Relaxed structures: KAcCl4

One point defect at a time was put into KAcCl4: Cl vacancy; K-on-Ac antisite; H interstitial. The perfect cell has 24 atoms. Its lattice was held, and the atoms relaxed.

KAcCl4 (P4/mmm), relaxed in r2SCAN+D3(BJ):
{"group": "P4/mmm", "cell": {"a": 4.972, "c": 7.306}, "sites": [["Ac", "1d", 0.5, 0.5, 0.5], ["Cl", "4i", 0, 0.5, 0.2675], ["K", "1a", 0, 0, 0]]}

A neutral Cl vacancy in KAcCl4 (P4/mmm), 24-atom cell, spin-polarized, relaxed in r2SCAN:
23
Lattice="0 9.9909 0 -9.9909 0 0 4.9955 4.9955 7.3853" pbc="T T T"
K -4.995 0.026 0.017
K -4.995 4.97 0.017
Cl -4.995 2.498 2.029
Cl -7.554 4.955 1.981
Cl -2.436 4.955 1.981
Cl -4.995 7.493 1.981
Cl 0 7.493 1.974
Cl -7.554 10.031 1.981
Cl -2.436 10.031 1.981
Ac -2.485 7.493 3.678
Ac 2.485 7.493 3.678
Ac -2.466 12.489 3.713
Ac 2.466 12.489 3.713
Cl -2.491 5.018 5.39
Cl 2.491 5.018 5.39
Cl -4.995 7.493 5.382
Cl 0 7.493 5.382
Cl -2.491 9.969 5.39
Cl 2.491 9.969 5.39
Cl -4.995 12.489 5.431
Cl 0 12.489 5.42
K -4.995 5.004 7.364
K -4.995 9.983 7.364

A neutral Cl vacancy in KAcCl4 (P4/mmm), 24-atom cell, spin-polarized, relaxed in PBEsol:
23
Lattice="0 9.8567 0 -9.8567 0 0 4.9284 4.9284 7.3342" pbc="T T T"
K -4.928 0.021 0.011
K -4.928 4.908 0.011
Cl -4.928 2.464 2.017
Cl -7.449 4.888 1.983
Cl -2.408 4.888 1.983
Cl -4.928 7.393 1.968
Cl 0 7.393 1.964
Cl -7.449 9.897 1.983
Cl -2.408 9.897 1.983
Ac -2.452 7.393 3.65
Ac 2.452 7.393 3.65
Ac -2.454 12.321 3.692
Ac 2.454 12.321 3.692
Cl -2.46 4.948 5.348
Cl 2.46 4.948 5.348
Cl -4.928 7.393 5.326
Cl 0 7.393 5.333
Cl -2.46 9.837 5.348
Cl 2.46 9.837 5.348
Cl 0 12.321 5.336
Cl -4.928 12.321 5.391
K -4.928 4.962 7.329
K -4.928 9.823 7.329

A neutral Cl vacancy in KAcCl4 (P4/mmm), 24-atom cell, spin-polarized, relaxed in r2SCAN+D3(BJ):
23
Lattice="0 9.9442 0 -9.9442 0 0 4.9721 4.9721 7.3056" pbc="T T T"
K -4.972 0.026 0.016
K -4.972 4.946 0.016
Cl -7.518 4.932 1.942
Cl -2.426 4.932 1.942
Cl -4.972 7.458 1.945
Cl 0 7.458 1.935
Cl -7.518 9.985 1.942
Cl -2.426 9.985 1.942
Cl -4.972 2.486 1.991
Ac -2.473 7.458 3.636
Ac 2.473 7.458 3.636
Ac -2.449 12.43 3.671
Ac 2.449 12.43 3.671
Cl -2.48 4.995 5.345
Cl 2.48 4.995 5.345
Cl -4.972 7.458 5.34
Cl 0 7.458 5.337
Cl -2.48 9.922 5.345
Cl 2.48 9.922 5.345
Cl -4.972 12.43 5.383
Cl 0 12.43 5.384
K -4.972 4.988 7.289
K -4.972 9.928 7.289

A neutral K-on-Ac antisite in KAcCl4 (P4/mmm), 24-atom cell, relaxed in r2SCAN:
{"group": "I4/mmm", "cell": {"a": 9.991, "c": 14.771}, "sites": [["Ac", "2a", 0, 0, 0], ["Ac", "4c", 0, 0.5, 0], ["Cl", "16n", 0, 0.2463, 0.1149], ["Cl", "16n", 0, 0.2647, 0.3793], ["K", "2b", 0, 0, 0.5], ["K", "8f", 0.25, 0.25, 0.25]]}

A neutral K-on-Ac antisite in KAcCl4 (P4/mmm), 24-atom cell, relaxed in PBEsol:
{"group": "I4/mmm", "cell": {"a": 9.857, "c": 14.668}, "sites": [["Ac", "2a", 0, 0, 0], ["Ac", "4c", 0, 0.5, 0], ["Cl", "16n", 0, 0.2465, 0.1142], ["Cl", "16n", 0, 0.265, 0.3795], ["K", "2b", 0, 0, 0.5], ["K", "8f", 0.25, 0.25, 0.25]]}

A neutral K-on-Ac antisite in KAcCl4 (P4/mmm), 24-atom cell, relaxed in r2SCAN+D3(BJ):
{"group": "I4/mmm", "cell": {"a": 9.944, "c": 14.611}, "sites": [["Ac", "2a", 0, 0, 0], ["Ac", "4c", 0, 0.5, 0], ["Cl", "16n", 0, 0.2466, 0.116], ["Cl", "16n", 0, 0.2633, 0.3788], ["K", "2b", 0, 0, 0.5], ["K", "8f", 0.25, 0.25, 0.25]]}

A neutral H interstitial in KAcCl4 (P4/mmm), 24-atom cell, spin-polarized, relaxed in r2SCAN:
{"group": "I4/mmm", "cell": {"a": 9.991, "c": 14.771}, "sites": [["Ac", "4d", 0, 0.5, 0.25], ["Ac", "4e", 0, 0, 0.249], ["Cl", "16n", 0, 0.2497, 0.3647], ["Cl", "16n", 0, 0.2506, 0.1344], ["H", "2a", 0, 0, 0], ["K", "8h", 0.2498, 0.2498, 0.5]]}

A neutral H interstitial in KAcCl4 (P4/mmm), 24-atom cell, spin-polarized, relaxed in PBEsol:
{"group": "I4/mmm", "cell": {"a": 9.857, "c": 14.668}, "sites": [["Ac", "4d", 0, 0.5, 0.25], ["Ac", "4e", 0, 0, 0.2483], ["Cl", "16n", 0, 0.2495, 0.3637], ["Cl", "16n", 0, 0.2507, 0.1346], ["H", "2a", 0, 0, 0], ["K", "8h", 0.2495, 0.2495, 0.5]]}

A neutral H interstitial in KAcCl4 (P4/mmm), 24-atom cell, spin-polarized, relaxed in r2SCAN+D3(BJ):
{"group": "I4/mmm", "cell": {"a": 9.944, "c": 14.611}, "sites": [["Ac", "4d", 0, 0.5, 0.25], ["Ac", "4e", 0, 0, 0.2489], ["Cl", "16n", 0, 0.2496, 0.3658], ["Cl", "16n", 0, 0.2507, 0.1334], ["H", "2a", 0, 0, 0], ["K", "8h", 0.2497, 0.2497, 0.5]]}
